Crystal record: SrMgZnSi2 (I-4)

This crystal was modelled from SrMgZnSi2 (I-4m2) by rearranging the Mg and Zn atoms into a pattern of space group I-4.

Method
We optimised the atoms and lattice with plane-wave r2SCAN in VASP, keeping the symmetry. For comparison we relaxed it with PBEsol (VASP) and the machine-learned potential PET-OMat-S.

Computing times, on virtual CPUs of a shared Intel Xeon server
Method | k-points | One run
r2SCAN (VASP) | 5×5×5 | not given
r2SCAN (GPAW) | 5×5×5 | 1.8 h on 8 CPUs
PBEsol (VASP) | 5×5×5 | not given
SCAN+rVV10 (VASP) | 5×5×5 | not given
MS2 (VASP) | 5×5×5 | not given
PET-OMat-S | n/a | under 1 s on 1 CPU
One run is the wall time to compute the 20-atom cell from scratch, at fixed geometry with those k-points, plus any analysis of its bands, orbitals and charges, which differs between methods.

The density of states is a broadened average over interpolated bands, and can be 20% or more from the value at the Fermi level itself.

Structure
data_SrMgZnSi2
_symmetry_space_group_name_H-M 'I-4'
_symmetry_Int_Tables_number 82
_cell_length_a 6.244
_cell_length_b 6.244
_cell_length_c 21.205
_cell_angle_alpha 90
_cell_angle_beta 90
_cell_angle_gamma 90
loop_
_atom_site_label
_atom_site_fract_x
_atom_site_fract_y
_atom_site_fract_z
Mg1 0 0.5 0.25
Mg2 0 0 0.5
Zn1 0.5 0 0.25
Zn2 0 0 0
Si1 0.2558 0.2472 0.3216
Si2 0.2574 0.2543 0.4351
Mg3 0 0 0.2508
Zn3 0 0.5 0.0004
Sr1 0.2496 0.2474 0.1197

Stability
At 0 K, PET-OMat-S finds no imaginary vibration in a supercell of 80 atoms. In r2SCAN another ordering, of space group P4/nmm, lies 16 meV/atom lower.

Properties
Property | r2SCAN | PBEsol | PET-OMat-S
Formation energy (eV/atom) | −0.354 | −0.338 | −0.317
Volume per atom (Å³) | 20.67 | 20.25 | 21.06
Bulk modulus (GPa) | n/a | n/a | 53
Density of states within 0.4 eV of E_F (states/eV per atom) | 0.22 | 0.28 | n/a

It has no band gap in r2SCAN.